Relaxed structures from a DFT study of Mo on Y's site in Y3Al5O12 (Ia-3d)

They can include metastable forms and reference structures, such as a clean host or a free molecule. Learned potentials proposed many of the starting structures, and made any amorphous part.

A periodic cell (Al20MoO48Y11, charge +3), relaxed in r2SCAN:
80
Lattice="6.0052 6.0052 -6.0052 6.0052 6.0052 6.0052 6.0052 -6.0052 -6.0052" pbc="T T T"
O 11.877 0.446 -10.13
Al 10.531 0.001 -9.011
Al 9.025 2.998 -8.994
O 13.167 2.174 -8.654
O 9.42 1.208 -8.401
Al 11.987 2.952 -7.503
O 8.418 3.391 -7.199
O 7.773 -0.368 -6.605
O 11.421 1.757 -6.352
O 12.602 4.194 -6.397
O 6.606 -4.235 -6.346
Al 8.996 -1.501 -5.999
Al 12 0.01 -5.977
Y 8.989 1.501 -6.004
Al 9.034 4.497 -5.958
Y 14.995 4.505 -6.012
Al 11.996 5.988 -6.004
O 6.598 1.815 -5.615
O 10.231 -0.373 -5.431
O 13.78 6.373 -5.412
O 7.856 5.648 -5.174
O 8.411 -2.667 -4.777
O 14.424 2.608 -4.82
O 9.6 3.346 -4.764
Y 6.022 -2.933 -4.524
Y 12.033 2.997 -4.509
Al 5.982 3.06 -4.513
O 6.364 -0.615 -4.232
O 12.421 0.582 -4.242
O 11.6 5.395 -4.214
O 8.601 1.236 -3.589
O 15.428 4.796 -3.618
O 4.827 2.406 -3.361
O 7.152 3.87 -3.353
O 9.143 7.121 -3.449
O 13.246 8.411 -3.374
Al 9.001 -2.976 -2.991
Y 4.507 -0.004 -3.005
Al 7.482 0.001 -3.005
Y 10.51 -0.004 -3.004
Al 3.021 3.006 -3.022
Al 9.023 2.969 -3.016
Mo 7.508 5.99 -2.994
Al 10.49 6.004 -3.005
Y 13.514 6.005 -3.007
O 4.822 -2.405 -2.649
O 10.791 2.424 -2.634
O 13.247 3.6 -2.639
O 9.161 4.87 -2.559
O 8.603 -1.232 -2.421
O 2.649 1.226 -2.392
O 5.857 5.559 -1.875
O 6.363 0.616 -1.778
O 11.6 6.616 -1.797
Y 6.017 2.927 -1.479
Al 12.026 2.993 -1.506
Y 12.03 9.011 -1.507
O 8.412 2.664 -1.236
O 3.648 3.409 -1.224
O 9.602 8.663 -1.248
O 7.864 6.351 -0.87
O 4.188 -0.356 -0.602
O 10.238 0.371 -0.577
O 11.369 4.222 -0.41
Y 2.988 1.52 -0.075
Al 9.034 7.511 -0.06
Al 8.999 1.497 -0.013
Al 11.995 6.02 -0.006
Y 9 4.477 0.073
O 6.604 4.235 0.334
O 11.42 10.253 0.34
O 5.361 1.782 0.405
O 10.189 6.359 0.593
O 9.654 2.593 1.217
Al 6.016 3.012 1.502
O 8.653 4.778 2.384
O 4.777 3.575 2.628
Al 7.534 6.005 2.998
O 6.414 5.421 4.231
Al 6.011 5.991 5.974

A periodic cell (Al20MoO48Y11, charge +1, atomic moments summing to 1.9 μB), relaxed in r2SCAN:
80
Lattice="6.0052 6.0052 -6.0052 6.0052 6.0052 6.0052 6.0052 -6.0052 -6.0052" pbc="T T T"
O 11.76 0.604 -10.15
Al 10.539 0 -9.012
Al 9.025 2.998 -9.001
O 13.244 2.26 -8.632
O 9.402 1.206 -8.4
Al 12.022 2.955 -7.511
O 8.413 3.386 -7.205
O 7.781 -0.365 -6.609
O 6.615 -4.227 -6.373
O 11.406 1.765 -6.373
O 12.608 4.199 -6.391
Al 8.998 -1.502 -6.008
Y 9.004 1.503 -6.007
Al 8.999 4.505 -5.961
Y 15.008 4.5 -6.01
Al 6.011 6.004 -5.995
Al 11.997 5.994 -6.004
O 6.604 1.806 -5.624
O 10.233 -0.377 -5.432
O 13.787 6.368 -5.407
O 7.777 5.626 -5.265
O 8.401 -2.638 -4.784
O 14.418 2.617 -4.812
O 9.615 3.367 -4.771
Y 6.022 -2.992 -4.513
Al 6.017 3.05 -4.505
Y 12.018 3 -4.51
O 6.367 -0.602 -4.229
O 12.399 0.589 -4.234
O 11.62 5.394 -4.212
O 8.624 1.227 -3.597
O 15.407 4.798 -3.616
O 9.26 7.143 -3.61
O 4.823 2.413 -3.37
O 7.238 3.747 -3.382
O 13.24 8.406 -3.369
Y 4.507 -0.001 -3.005
Al 7.495 -0.001 -3.006
Y 10.51 -0.001 -3.006
Al 3.02 3.005 -3.016
Al 9.005 3.014 -3.007
Mo 7.508 6.002 -3.004
Al 10.483 6.005 -3.006
Y 13.514 6.004 -3.005
Al 9.004 8.994 -3.004
O 4.823 -2.414 -2.641
O 10.788 2.426 -2.63
O 13.24 3.603 -2.642
O 8.624 -1.228 -2.414
O 2.645 1.222 -2.404
O 9.26 4.867 -2.401
O 5.756 5.399 -1.868
O 6.367 0.601 -1.783
O 11.62 6.615 -1.799
Y 6.021 2.989 -1.496
Al 12.024 3.002 -1.506
Y 12.018 9.009 -1.501
O 8.401 2.637 -1.227
O 3.622 3.387 -1.22
O 9.616 8.642 -1.24
O 7.777 6.381 -0.748
O 4.187 -0.365 -0.591
O 10.233 0.375 -0.58
O 11.393 4.218 -0.388
Al 8.998 7.503 -0.05
Y 2.989 1.509 -0.014
Al 8.998 1.5 -0.004
Y 8.995 4.494 0.01
Al 6.011 6.005 -0.015
Al 11.996 6.014 -0.006
O 5.389 1.785 0.383
O 6.615 4.225 0.361
O 11.405 10.244 0.362
O 10.192 6.369 0.586
O 9.627 2.616 1.214
Al 6.018 3.002 1.499
O 8.65 4.782 2.398
O 4.783 3.579 2.624
Al 7.521 6.005 2.999
O 6.393 5.414 4.228

A periodic cell (Al20MoO48Y11, charge -1), relaxed in r2SCAN:
80
Lattice="6.0052 6.0052 -6.0052 6.0052 6.0052 6.0052 6.0052 -6.0052 -6.0052" pbc="T T T"
O 11.64 0.672 -10.218
Al 10.553 0.005 -9.015
O 13.276 2.412 -8.611
O 9.392 1.215 -8.413
Al 12.032 2.983 -7.51
O 8.42 3.366 -7.215
O 7.803 -0.358 -6.618
O 6.628 -4.221 -6.395
O 11.393 1.788 -6.376
O 12.614 4.213 -6.37
Al 9.013 -1.5 -6.016
Y 9.014 1.5 -6.014
Al 9.003 4.505 -5.986
Y 15.022 4.508 -6.011
Al 6.015 6.01 -5.981
O 6.608 1.802 -5.648
O 10.232 -0.37 -5.413
O 7.757 5.604 -5.406
O 13.808 6.372 -5.404
O 8.405 -2.613 -4.789
O 14.426 2.645 -4.805
O 9.644 3.371 -4.792
Y 6.043 -3.047 -4.493
Al 6.027 3.034 -4.511
Y 12.021 3.009 -4.503
O 6.378 -0.579 -4.225
O 12.383 0.612 -4.222
O 11.644 5.408 -4.217
O 9.394 7.212 -3.676
O 8.655 1.217 -3.616
O 15.396 4.801 -3.613
O 4.819 2.418 -3.376
O 7.278 3.618 -3.413
O 13.233 8.403 -3.373
Al 3.022 -2.996 -3.014
Y 4.507 0.003 -3.011
Al 7.515 0.005 -3.009
Y 10.521 0.002 -3.007
Al 3.024 3.008 -3.002
Al 9.024 3.028 -3.01
Mo 7.518 5.969 -2.978
Al 10.484 6.011 -3.008
Y 13.518 6.011 -3.006
Al 9.014 8.983 -3.008
O 4.815 -2.407 -2.639
O 10.805 2.407 -2.633
O 13.234 3.614 -2.644
O 8.657 -1.203 -2.4
O 2.645 1.222 -2.424
O 9.408 4.793 -2.34
O 6.379 0.585 -1.792
O 5.624 5.341 -1.794
O 11.642 6.614 -1.797
Al 12.024 3.012 -1.502
Y 6.049 3.065 -1.527
Y 12.019 9.012 -1.512
O 8.404 2.616 -1.23
O 3.593 3.361 -1.212
O 9.64 8.645 -1.227
O 4.209 -0.366 -0.598
O 10.233 0.377 -0.598
O 7.753 6.415 -0.619
O 11.438 4.214 -0.36
Y 8.982 4.529 -0.062
Al 6.003 0.01 -0.006
Y 2.981 1.486 0.045
Al 9.015 1.508 0.002
Al 6.01 6.011 -0.028
Al 12.006 6.004 -0.007
Al 9.002 7.514 -0.032
O 5.43 1.801 0.345
O 6.627 4.229 0.383
O 11.393 10.233 0.361
O 10.212 6.379 0.583
O 9.599 2.655 1.201
Al 6.016 3 1.493
O 8.648 4.792 2.414
O 4.796 3.599 2.623
Al 7.515 6.009 2.996
O 6.375 5.403 4.207

A periodic cell (Al20MoO48Y11, atomic moments summing to 0.9 μB), relaxed in r2SCAN:
80
Lattice="6.0052 6.0052 -6.0052 6.0052 6.0052 6.0052 6.0052 -6.0052 -6.0052" pbc="T T T"
O 11.696 0.615 -10.181
Al 10.532 -0.001 -9.011
O 13.244 2.33 -8.616
O 9.388 1.209 -8.406
Al 12.019 2.974 -7.504
O 8.411 3.37 -7.212
O 7.79 -0.367 -6.61
O 6.62 -4.228 -6.381
O 11.399 1.775 -6.37
O 12.61 4.206 -6.377
Al 9.005 -1.504 -6.009
Y 9.01 1.493 -6.008
Al 9.002 4.498 -5.98
Y 15.018 4.51 -6.009
Al 6.015 6 -5.989
O 6.605 1.798 -5.639
O 10.234 -0.377 -5.421
O 13.795 6.371 -5.407
O 7.775 5.608 -5.335
O 8.398 -2.63 -4.784
O 14.417 2.634 -4.804
O 9.622 3.364 -4.782
Y 6.03 -3.037 -4.504
Al 6.014 3.03 -4.511
Y 12.01 3.002 -4.498
O 6.366 -0.598 -4.224
O 12.391 0.598 -4.225
O 11.633 5.4 -4.216
O 8.632 1.219 -3.605
O 15.393 4.795 -3.61
O 9.326 7.175 -3.623
O 4.814 2.411 -3.369
O 7.24 3.674 -3.401
O 13.231 8.405 -3.373
Al 3.015 -3.004 -3.008
Y 4.502 -0.001 -3.007
Al 7.498 0 -3.006
Y 10.511 -0.001 -3.005
Al 3.015 3.002 -3.002
Al 9.002 3.021 -3.009
Mo 7.51 6.004 -3.005
Al 10.49 6.004 -3.005
Y 13.512 6.004 -3.005
Al 9.001 8.988 -3.002
O 4.814 -2.413 -2.642
O 10.788 2.415 -2.629
O 13.232 3.604 -2.638
O 8.631 -1.22 -2.407
O 2.644 1.218 -2.407
O 9.326 4.833 -2.388
O 6.366 0.596 -1.788
O 5.691 5.388 -1.834
O 11.633 6.61 -1.796
Y 6.03 3.035 -1.511
Al 12.017 3.002 -1.501
Y 12.01 9.008 -1.51
O 8.397 2.629 -1.227
O 3.608 3.369 -1.211
O 9.621 8.644 -1.23
O 7.775 6.401 -0.676
O 4.198 -0.366 -0.594
O 10.233 0.375 -0.589
O 11.407 4.211 -0.371
Al 5.996 0.002 -0.003
Y 2.981 1.492 0.029
Al 9.005 1.503 -0.003
Y 8.988 4.513 -0.035
Al 6.015 6.008 -0.022
Al 12.001 6.002 -0.004
Al 9.002 7.511 -0.031
O 5.402 1.793 0.364
O 6.619 4.226 0.369
O 11.399 10.234 0.36
O 10.203 6.37 0.588
O 9.613 2.634 1.206
Al 6.011 3.001 1.496
O 8.648 4.785 2.401
O 4.783 3.588 2.623
Al 7.519 6.004 3
O 6.386 5.405 4.219

A periodic cell (Al20MoO48Y11, atomic moments summing to 2.8 μB), relaxed in r2SCAN:
80
Lattice="6.0052 6.0052 -6.0052 6.0052 6.0052 6.0052 6.0052 -6.0052 -6.0052" pbc="T T T"
O 11.737 0.67 -10.151
Al 10.559 -0.001 -9.011
Al 9.012 3.005 -9.003
O 13.232 2.598 -8.628
O 9.399 1.202 -8.404
Al 11.993 3.046 -7.498
O 8.398 3.376 -7.204
O 7.789 -0.376 -6.625
O 6.634 -4.219 -6.365
O 11.418 1.785 -6.397
O 12.589 4.238 -6.34
Al 9.018 -1.5 -6.031
Y 9.006 1.491 -6.018
Al 8.999 4.494 -5.966
Y 15.013 4.512 -5.999
Al 6.022 6.005 -5.962
Al 11.994 6.011 -5.992
O 6.584 1.766 -5.676
O 10.253 -0.374 -5.467
O 13.794 6.38 -5.392
O 7.782 5.602 -5.283
O 8.427 -2.613 -4.798
O 14.404 2.628 -4.813
O 9.632 3.349 -4.786
Y 6.022 -2.987 -4.487
Al 5.988 2.958 -4.518
Y 12.01 2.999 -4.5
O 6.366 -0.591 -4.225
O 12.397 0.592 -4.243
O 11.612 5.408 -4.207
O 8.678 1.167 -3.64
O 15.404 4.802 -3.613
O 9.279 7.192 -3.592
O 4.763 2.375 -3.388
O 7.227 3.406 -3.389
O 13.23 8.407 -3.368
Al 8.987 -2.963 -2.993
Y 4.495 -0.001 -3.006
Al 7.507 -0.001 -3.006
Y 10.524 -0.001 -3.005
Al 8.988 2.962 -3.019
Mo 7.574 6.004 -3.005
Al 10.47 6.004 -3.005
Y 13.51 6.004 -3.005
O 4.763 -2.377 -2.623
O 10.795 2.401 -2.628
O 13.231 3.602 -2.643
O 8.678 -1.169 -2.372
O 2.626 1.214 -2.397
O 9.28 4.816 -2.419
O 5.732 5.334 -1.864
O 6.366 0.589 -1.786
O 11.612 6.601 -1.804
Y 6.022 2.986 -1.526
Al 12.021 2.995 -1.499
Y 12.01 9.01 -1.508
O 8.426 2.611 -1.214
O 3.612 3.365 -1.229
O 9.631 8.66 -1.227
O 7.782 6.407 -0.728
O 4.181 -0.358 -0.585
O 10.253 0.372 -0.543
O 11.396 4.216 -0.387
Y 2.984 1.512 0.006
Al 9.018 1.499 0.02
Y 8.991 4.491 -0.012
Al 6.022 6.004 -0.049
Al 11.994 5.998 -0.019
Al 9 7.515 -0.045
O 5.391 1.788 0.38
O 6.634 4.217 0.353
O 11.418 10.224 0.387
O 10.187 6.361 0.579
O 9.617 2.639 1.224
Al 6.016 3.008 1.493
O 8.631 4.789 2.392
O 4.789 3.602 2.622
Al 7.51 6.005 3
Al 9.013 9.004 2.992
O 6.392 5.412 4.237

A periodic cell (Al20MoO48Y11, charge +2, atomic moments summing to 0.9 μB), relaxed in r2SCAN:
80
Lattice="6.0052 6.0052 -6.0052 6.0052 6.0052 6.0052 6.0052 -6.0052 -6.0052" pbc="T T T"
O 11.827 0.491 -10.151
Al 10.533 0.006 -9.019
Al 9.028 3.003 -9.003
O 13.195 2.213 -8.638
O 9.413 1.214 -8.407
Al 12.004 2.96 -7.505
O 8.42 3.393 -7.209
O 7.783 -0.368 -6.607
O 6.616 -4.23 -6.36
O 11.417 1.77 -6.358
O 12.609 4.204 -6.398
Al 9.004 -1.499 -6.001
Al 12.026 0.019 -6.002
Y 9.005 1.503 -6.01
Al 9.026 4.5 -5.965
Y 15.01 4.507 -6.011
Al 12.003 5.998 -6.008
O 6.606 1.808 -5.623
O 10.243 -0.371 -5.437
O 13.79 6.378 -5.416
O 7.835 5.634 -5.217
O 8.41 -2.652 -4.78
O 14.424 2.617 -4.814
O 9.614 3.353 -4.775
Y 6.025 -2.963 -4.52
Y 12.027 3.005 -4.51
Al 5.999 3.054 -4.517
O 6.371 -0.613 -4.231
O 12.417 0.59 -4.239
O 11.619 5.402 -4.218
O 8.614 1.233 -3.597
O 15.418 4.798 -3.616
O 9.205 7.145 -3.492
O 4.826 2.411 -3.369
O 7.187 3.804 -3.379
O 13.246 8.415 -3.378
Al 9.001 -2.99 -2.992
Y 4.511 0.003 -3.007
Al 7.492 0.003 -3.008
Y 10.515 0.002 -3.009
Al 3.024 3.008 -3.018
Al 9.005 2.996 -3.024
Mo 7.512 6.005 -3.003
Al 10.499 6.012 -3.011
Y 13.519 6.009 -3.007
O 4.824 -2.405 -2.648
O 10.788 2.431 -2.635
O 13.247 3.603 -2.639
O 9.203 4.876 -2.534
O 8.615 -1.225 -2.417
O 2.65 1.227 -2.393
O 5.822 5.532 -1.877
O 6.371 0.621 -1.784
O 11.618 6.614 -1.797
Y 6.024 2.964 -1.494
Al 12.026 2.997 -1.508
Y 12.025 9.011 -1.508
O 8.412 2.659 -1.237
O 3.646 3.405 -1.223
O 9.616 8.663 -1.242
O 7.839 6.378 -0.806
O 4.195 -0.357 -0.601
O 10.243 0.377 -0.585
O 11.38 4.223 -0.405
Al 9.026 7.516 -0.053
Al 0.018 -0.012 -0.014
Y 2.995 1.517 -0.044
Al 9.005 1.503 -0.018
Y 9.002 4.494 0.036
Al 12.002 6.018 -0.006
O 6.614 4.236 0.341
O 11.414 10.247 0.341
O 5.375 1.787 0.397
O 10.199 6.368 0.591
O 9.65 2.604 1.212
Al 6.02 3.017 1.497
O 8.655 4.784 2.38
O 4.782 3.583 2.624
Al 7.534 6.009 2.997
O 6.412 5.419 4.226

A periodic cell (Al20MoO48Y11, charge +1, atomic moments summing to 1.9 μB), relaxed in r2SCAN:
80
Lattice="6.0052 6.0052 -6.0052 6.0052 6.0052 6.0052 6.0052 -6.0052 -6.0052" pbc="T T T"
O 11.75 0.592 -10.159
Al 10.542 -0.005 -8.999
Al 9.024 2.994 -8.99
O 13.238 2.283 -8.631
O 9.404 1.199 -8.387
Al 12.023 2.952 -7.501
O 8.414 3.372 -7.19
O 7.788 -0.371 -6.596
O 6.622 -4.236 -6.359
O 11.414 1.758 -6.36
O 12.607 4.19 -6.371
Al 9.007 -1.506 -5.994
Al 5.998 -0.003 -5.996
Y 9.013 1.489 -5.996
Al 9.012 4.489 -5.954
Y 15.006 4.492 -5.998
Al 6.001 5.999 -5.995
Al 11.999 5.986 -5.988
O 6.609 1.799 -5.617
O 10.247 -0.382 -5.427
O 13.79 6.361 -5.395
O 7.782 5.609 -5.247
O 8.407 -2.647 -4.777
O 14.426 2.622 -4.79
O 9.621 3.353 -4.759
Y 6.02 -2.997 -4.497
Al 6.01 3.034 -4.5
Y 12.025 2.988 -4.486
O 6.372 -0.612 -4.211
O 12.395 0.588 -4.207
O 11.623 5.385 -4.198
O 8.625 1.218 -3.584
O 15.41 4.793 -3.6
O 9.251 7.117 -3.61
O 4.829 2.404 -3.352
O 7.239 3.74 -3.385
O 13.24 8.396 -3.356
Mo 7.508 5.93 -3.074
Y 4.505 -0.012 -2.996
Al 7.498 -0.01 -2.989
Y 10.512 -0.01 -2.995
Al 3.023 3.001 -3
Al 9.019 2.997 -2.99
Al 10.485 5.992 -2.991
Y 13.514 5.992 -2.993
Al 8.991 8.983 -2.988
O 4.818 -2.418 -2.628
O 10.792 2.413 -2.614
O 13.244 3.596 -2.624
O 8.627 -1.235 -2.397
O 2.652 1.216 -2.389
O 9.269 4.843 -2.391
O 5.778 5.389 -1.874
O 6.365 0.591 -1.768
O 11.621 6.607 -1.786
Y 6.022 2.981 -1.483
Al 12.025 2.994 -1.491
Y 12.014 8.996 -1.496
O 8.396 2.633 -1.214
O 3.63 3.38 -1.205
O 9.612 8.625 -1.224
O 7.79 6.367 -0.671
O 4.187 -0.37 -0.578
O 10.231 0.366 -0.573
O 11.4 4.209 -0.371
Y 2.997 1.506 -0.007
Al 9 1.494 0.008
Y 8.997 4.5 0.023
Al 6.038 6.004 0.001
Al 9.006 7.494 -0.017
O 5.391 1.777 0.391
O 6.613 4.209 0.374
O 11.404 10.234 0.368
O 10.212 6.363 0.607
O 9.625 2.611 1.225
Al 6.014 2.992 1.515
O 8.65 4.777 2.409
O 4.778 3.563 2.64
Al 7.526 6 3.015
O 6.398 5.403 4.243

A periodic cell (Al20MoO48Y11, atomic moments summing to 2.8 μB), relaxed in r2SCAN:
80
Lattice="6.0052 6.0052 -6.0052 6.0052 6.0052 6.0052 6.0052 -6.0052 -6.0052" pbc="T T T"
O 11.707 0.638 -10.259
Al 10.593 0.002 -9.053
O 13.223 2.392 -8.618
O 9.421 1.193 -8.434
Al 11.985 3.014 -7.506
O 8.423 3.344 -7.248
O 7.8 -0.39 -6.637
O 6.626 -4.215 -6.421
O 11.411 1.779 -6.387
O 12.621 4.215 -6.386
Al 9.014 -1.524 -6.031
Al 12.003 -0.005 -6.012
Y 9.013 1.488 -6.025
Al 9.016 4.489 -6.029
Y 15.035 4.505 -6.012
Al 6.05 5.986 -6.006
O 6.602 1.758 -5.694
O 10.24 -0.394 -5.45
O 7.811 5.632 -5.497
O 13.809 6.36 -5.411
O 8.414 -2.646 -4.801
O 14.425 2.638 -4.806
O 9.628 3.358 -4.817
Y 6.018 -3.036 -4.538
Al 6.003 2.962 -4.542
Y 12.01 3.005 -4.523
O 6.384 -0.614 -4.247
O 12.398 0.591 -4.243
O 11.62 5.393 -4.234
O 8.68 1.17 -3.649
O 15.434 4.79 -3.617
O 9.308 7.202 -3.573
O 4.777 2.368 -3.408
O 7.223 3.417 -3.403
O 13.244 8.39 -3.399
Y 4.516 -0.01 -3.021
Al 7.518 -0.009 -3.035
Y 10.524 -0.007 -3.014
Al 3.024 2.997 -3.02
Al 8.976 2.983 -3.043
Al 10.469 5.968 -3.02
Y 13.531 5.994 -3.025
O 4.802 -2.405 -2.663
O 10.791 2.417 -2.658
O 13.241 3.608 -2.664
Mo 7.589 6.273 -2.715
O 8.647 -1.226 -2.417
O 2.638 1.205 -2.418
O 9.265 4.803 -2.414
O 6.394 0.591 -1.811
O 5.769 5.442 -1.836
O 11.624 6.575 -1.824
Y 6.047 2.994 -1.557
Al 12.021 3.001 -1.534
Y 12.032 9.004 -1.53
O 8.423 2.607 -1.227
O 3.631 3.369 -1.244
O 9.635 8.646 -1.236
O 4.237 -0.387 -0.634
O 10.245 0.356 -0.618
O 7.814 6.431 -0.637
O 11.399 4.205 -0.401
Al 6.008 -0.003 -0.021
Y 2.986 1.472 -0.026
Al 9.026 1.482 -0.014
Y 9.009 4.478 -0.025
Al 12.014 5.984 -0.035
Al 9.064 7.53 -0.001
O 6.632 4.221 0.34
O 11.418 10.206 0.35
O 5.405 1.777 0.353
O 10.226 6.352 0.581
O 9.627 2.624 1.192
Al 6.027 2.993 1.467
O 8.649 4.775 2.374
O 4.803 3.588 2.598
Al 3.027 3.024 2.986
Al 9.028 2.983 2.981
Al 7.52 5.988 2.987
O 6.376 5.379 4.186

A periodic cell (Al40MoO96Y23, charge +3), relaxed in r2SCAN:
160
Lattice="0 0 -12.0104 0 12.0104 0 12.0104 0 0" pbc="T T T"
Al 8.995 1.498 -11.993
Al 2.999 4.502 -11.986
Al 3.017 10.499 -11.968
O 11.427 10.248 -11.665
O 5.346 1.767 -11.607
O 6.605 4.207 -11.632
O 0.613 7.82 -11.608
O 7.772 0.364 -11.393
O 4.208 5.633 -11.372
O 10.23 6.373 -11.407
O 1.847 11.649 -11.172
O 9.662 2.598 -10.776
O 2.398 3.331 -10.769
O 8.424 8.647 -10.795
O 3.58 9.353 -10.772
Al 6.012 2.985 -10.508
Y 0.009 3.076 -10.527
Y 6.027 8.985 -10.517
Al 11.991 9.057 -10.517
O 0.365 5.385 -10.227
O 6.365 6.619 -10.212
O 5.584 11.403 -10.216
O 11.874 0.442 -10.125
O 8.647 4.783 -9.609
O 2.586 7.25 -9.584
O 9.426 10.805 -9.615
O 3.134 1.115 -9.451
O 7.235 2.384 -9.374
O 4.766 3.533 -9.379
O 10.836 8.41 -9.366
O 1.144 9.879 -9.362
Y 7.503 0 -9.01
Al 10.527 0.003 -9.009
Al 2.993 3.029 -8.989
Al 9.02 3.003 -9.006
Al 1.478 6.006 -9.007
Y 4.502 6.001 -9.009
Al 7.51 6.005 -9.009
Y 10.499 6.004 -9.008
Al 3.011 8.977 -9.025
Al 9.023 9.009 -9.011
Mo 1.499 11.997 -8.998
Al 4.481 12.009 -9.011
O 1.151 2.164 -8.648
O 10.83 3.605 -8.648
O 4.774 8.471 -8.638
O 7.238 9.626 -8.644
O 3.148 10.88 -8.566
O 9.424 1.208 -8.403
O 2.585 4.763 -8.431
O 8.648 7.228 -8.408
O 11.86 11.568 -7.88
O 5.581 0.605 -7.803
O 6.364 5.39 -7.807
O 0.364 6.626 -7.788
Y 6.022 3.024 -7.503
Al 11.991 2.96 -7.499
Y 0.006 8.932 -7.485
Al 6.017 9.025 -7.51
O 2.398 8.678 -7.251
O 3.581 2.655 -7.246
O 8.42 3.363 -7.221
O 9.661 9.412 -7.239
O 1.853 0.352 -6.877
O 10.229 5.638 -6.608
O 4.208 6.375 -6.645
O 7.771 11.646 -6.626
O 11.428 1.763 -6.353
O 0.61 4.194 -6.404
O 6.607 7.802 -6.385
O 5.347 10.24 -6.41
Al 3.017 1.508 -6.055
Al 5.986 0.002 -6.008
Al 11.998 0.016 -5.976
Y 8.982 1.507 -5.984
Y 3.002 4.51 -5.987
Al 9.013 4.505 -6
Al 6.002 6.008 -6.008
Al 12.008 5.993 -6.002
Al 2.998 7.505 -6.033
Y 9.002 7.506 -6.001
Al 8.992 10.512 -6.023
Y 2.992 10.486 -5.93
O 0.6 10.252 -5.677
O 6.584 1.786 -5.646
O 5.389 4.221 -5.64
O 11.415 7.804 -5.629
O 10.235 11.64 -5.47
O 4.172 0.357 -5.407
O 7.79 5.639 -5.411
O 1.783 6.377 -5.422
O 2.386 2.599 -4.818
O 9.619 3.368 -4.787
O 3.594 8.63 -4.803
O 8.401 9.386 -4.801
Al 5.995 3.007 -4.503
Y 12.005 3.022 -4.497
Al -0.001 9.034 -4.504
Y 6.006 9.001 -4.505
O 0.413 0.575 -4.249
O 11.647 5.394 -4.219
O 5.626 6.612 -4.224
O 6.361 11.41 -4.227
O 8.644 1.203 -3.618
O 3.36 4.785 -3.617
O 9.382 7.225 -3.612
O 2.634 10.789 -3.625
O 4.779 2.398 -3.371
O 7.217 3.597 -3.369
O 1.214 8.423 -3.376
O 10.8 9.647 -3.374
Y 4.509 -0.001 -3.002
Al 7.499 0 -3.004
Y 10.506 0.001 -3.001
Al 3 3.003 -3.016
Al 9.006 3 -2.998
Y 1.499 6.003 -3.003
Al 4.498 6.002 -3.005
Y 7.504 6.004 -3.003
Al 10.509 6.006 -3.001
Al 3.001 9.003 -2.992
Al 9.007 9.009 -3.007
Al 1.52 12.009 -3.005
O 10.8 2.363 -2.632
O 1.214 3.585 -2.632
O 7.218 8.412 -2.638
O 4.779 9.61 -2.637
O 2.633 1.217 -2.384
O 9.382 4.785 -2.394
O 3.361 7.22 -2.393
O 8.644 10.808 -2.389
O 6.362 0.601 -1.781
O 5.626 5.395 -1.784
O 11.648 6.617 -1.784
O 0.412 11.433 -1.762
Y 6.005 3.006 -1.501
Al 12.009 2.977 -1.501
Al 5.995 9.001 -1.505
Y 12.007 8.987 -1.509
O 8.404 2.623 -1.205
O 3.594 3.377 -1.205
O 9.62 8.642 -1.22
O 2.388 9.405 -1.193
O 1.784 5.633 -0.585
O 7.791 6.37 -0.596
O 4.177 11.649 -0.603
O 10.242 0.37 -0.533
O 11.415 4.207 -0.376
O 5.389 7.788 -0.367
O 6.588 10.223 -0.362
O 0.6 1.76 -0.329
Y 2.989 1.519 -0.074
Y 9.004 4.503 -0.004
Al 6.002 6 0.001
Al 12.008 6.017 -0.002
Y 3.004 7.498 -0.021
Al 9.014 7.504 -0.006
Y 8.986 10.503 -0.022
Al 0.003 11.992 -0.028
Al 5.987 12.006 -0.001
